Relaxed structures: LiO

In LiO, one Li atom in 16 (site 1 of 2) was replaced by Sc, Nb or Re. All runs used one cell of 32 atoms, in which the atoms and the lattice relaxed.

Sc substituting for Li (site 1 of 2) in LiO (P63/mmc), 1 in 16, spin-polarized, relaxed in HSE06 (VASP):
32
Lattice="6.2189 -0.0245 -0.0221 -3.1307 5.4225 0 -0.027 -0.0156 8.139" pbc="T T T"
Li -0.122 5.307 0.191
O 3.005 3.614 0.962
O 4.644 0.836 1.198
O 1.5 0.885 1.238
O -0.103 3.611 1.351
Li 3.035 1.944 2.023
Li -0.038 1.854 2.116
Li 1.564 4.31 2.122
Li -1.733 4.327 2.201
O 1.487 0.823 2.727
O 4.617 0.827 2.699
O -0.075 3.59 2.857
O 3.012 3.525 3.18
Li -0.085 5.395 3.85
Li -1.596 2.733 4.062
Li -3.104 5.345 4.062
Li 1.562 2.731 4.251
O -1.498 4.536 4.922
O 3.12 1.82 5.244
O 0.037 1.798 5.402
O 1.605 4.506 5.374
Li 3.311 3.625 5.9
Li 1.677 0.76 5.979
Li 4.605 0.92 5.986
Li -0.14 3.726 6.079
O 3.116 1.854 6.751
O 0.015 1.779 6.903
O 1.545 4.526 6.863
O -1.571 4.587 7.139
Li 1.657 2.718 7.911
Li -1.682 2.851 8.131
Sc -3.113 5.329 8.131

Sc substituting for Li (site 1 of 2) in LiO (P63/mmc), 1 in 16, spin-polarized, relaxed in PBEsol (VASP):
32
Lattice="6.2282 -0.0163 -0.0301 -3.1282 5.4183 0 -0.0378 -0.0218 8.0835" pbc="T T T"
Li -0.098 5.331 0.158
O 3.025 3.615 0.944
O 4.664 0.844 1.186
O 1.511 0.912 1.194
O -0.082 3.614 1.311
Li 3.047 1.954 2.034
Li -0.034 1.851 2.097
Li 1.591 4.319 2.12
Li -1.743 4.325 2.229
O 1.497 0.831 2.705
O 4.629 0.84 2.708
O -0.059 3.591 2.835
O 3.019 3.523 3.187
Li -0.078 5.391 3.841
Li -1.596 2.72 4.034
Li -3.11 5.343 4.034
Li 1.56 2.725 4.197
O -1.498 4.526 4.851
O 3.11 1.808 5.203
O 0.02 1.791 5.33
O 1.594 4.499 5.333
Li 3.316 3.634 5.809
Li 1.654 0.744 5.918
Li 4.604 0.917 5.941
Li -0.154 3.718 6.004
O 3.101 1.84 6.727
O 1.517 4.527 6.844
O 0 1.763 6.852
O -1.581 4.568 7.094
Li 1.622 2.713 7.88
Li -1.68 2.823 8.076
Sc -3.123 5.322 8.076

Sc substituting for Li (site 1 of 2) in LiO (P63/mmc), 1 in 16, spin-polarized, relaxed in r2SCAN (VASP):
32
Lattice="6.2041 -0.0108 -0.0247 -3.1115 5.3892 0 -0.0306 -0.0177 8.085" pbc="T T T"
Li -0.095 5.31 0.134
O 3.018 3.598 0.958
O 1.513 0.905 1.215
O 4.643 0.859 1.199
O -0.067 3.595 1.3
Li 3.053 1.936 2.027
Li -0.024 1.846 2.098
Li 1.583 4.317 2.116
Li -1.696 4.325 2.202
O 1.502 0.843 2.737
O 4.626 0.849 2.732
O -0.043 3.574 2.841
O 3.025 3.523 3.169
Li -0.045 5.368 3.881
Li -1.579 2.7 4.035
Li -3.094 5.324 4.035
Li 1.547 2.695 4.164
O -1.501 4.502 4.876
O 3.1 1.796 5.204
O 0.014 1.779 5.313
O 1.581 4.482 5.308
Li 3.276 3.603 5.843
Li 1.643 0.759 5.929
Li 4.587 0.915 5.946
Li -0.141 3.684 6.018
O 3.094 1.827 6.745
O -0.004 1.769 6.846
O 1.521 4.503 6.83
O -1.563 4.545 7.087
Li 1.622 2.709 7.911
Li -1.664 2.811 8.077
Sc -3.099 5.297 8.077

Re substituting for Li (site 1 of 2) in LiO (P63/mmc), 1 in 16, relaxed in HSE06 (VASP):
32
Lattice="5.8843 0 0 -2.9422 5.445 -0.1778 0 -0.3104 8.8784" pbc="T T T"
Li 4.488 2.573 -0.052
O 0.047 3.614 0.949
O 2.937 3.901 0.86
O 1.421 0.696 1.117
O 4.618 0.793 1.102
Li 1.449 4.618 1.986
Li -1.524 4.088 2.089
Li 0.114 1.594 2.265
Li 2.926 1.398 2.421
O 0.142 3.413 2.425
O 3.364 3.45 3.642
O 4.081 0.28 3.825
O 1.137 1.179 3.836
Li 1.411 3.077 4.03
Li -0.572 5.288 4.259
Li 2.876 5.288 4.259
Li 4.353 2.054 4.666
O -1.806 3.951 4.86
O 1.139 4.851 4.871
O 0.421 1.68 5.054
O 3.084 1.717 6.271
Li -0.016 3.732 6.275
Li 3.056 3.537 6.431
Li 1.418 1.042 6.608
Li 4.391 0.513 6.71
O 1.676 4.337 7.594
O -1.521 4.434 7.579
O 2.989 1.517 7.747
O -0.005 1.229 7.836
Li 1.545 2.558 8.748
Re -2.834 5.133 8.698
Li 0.081 5.133 8.698

Re substituting for Li (site 1 of 2) in LiO (P63/mmc), 1 in 16, relaxed in PBEsol (VASP):
32
Lattice="5.9467 0 0 -2.9733 5.3444 -0.1066 0 -0.1908 8.7993" pbc="T T T"
Li -1.439 2.602 -0.042
O 0.042 3.547 1.016
O 2.957 3.774 0.953
O 1.413 0.72 1.115
O 4.638 0.812 1.094
Li -1.552 4.2 2.127
Li 1.469 4.567 2.06
Li 0.099 1.657 2.238
Li 2.978 1.555 2.37
O 0.082 3.466 2.523
O 3.423 3.459 3.664
O 4.179 0.346 3.777
O 1.18 1.211 3.777
Li 1.482 3.065 4.086
Li -0.517 5.247 4.291
Li 2.937 5.247 4.291
Li 4.455 2.085 4.603
O -1.793 3.938 4.912
O 1.206 4.804 4.912
O 0.449 1.69 5.024
O 3.056 1.683 6.165
Li 0.005 3.595 6.318
Li 3.073 3.493 6.45
Li 4.443 0.583 6.628
Li 1.421 0.95 6.561
O 1.664 4.338 7.595
O -1.56 4.429 7.574
O -0.016 1.376 7.736
O 3.015 1.603 7.672
Li 1.534 2.548 8.73
Re -2.916 5.152 8.69
Li 0.029 5.152 8.69

Re substituting for Li (site 1 of 2) in LiO (P63/mmc), 1 in 16, relaxed in r2SCAN (VASP):
32
Lattice="5.927 0 0 -2.9635 5.3239 -0.1026 0 -0.1834 8.802" pbc="T T T"
Li -1.433 2.593 -0.051
O 0.04 3.529 1.031
O 2.949 3.76 0.953
O 1.409 0.719 1.112
O 4.625 0.808 1.095
Li -1.54 4.186 2.126
Li 1.48 4.551 2.076
Li 0.114 1.679 2.221
Li 2.986 1.531 2.405
O 0.087 3.471 2.552
O 3.397 3.451 3.659
O 4.15 0.36 3.779
O 1.163 1.204 3.773
Li 1.471 3.042 4.095
Li -0.53 5.23 4.296
Li 2.912 5.23 4.296
Li 4.435 2.095 4.6
O -1.8 3.932 4.922
O 1.186 4.776 4.915
O 0.434 1.685 5.036
O 3.051 1.665 6.143
Li 0.022 3.606 6.29
Li 3.077 3.457 6.474
Li 4.443 0.586 6.619
Li 1.424 0.95 6.569
O 1.661 4.328 7.6
O -1.554 4.417 7.583
O -0.014 1.376 7.742
O 3.003 1.607 7.664
Li 1.531 2.543 8.746
Re -2.907 5.138 8.697
Li 0.026 5.138 8.697
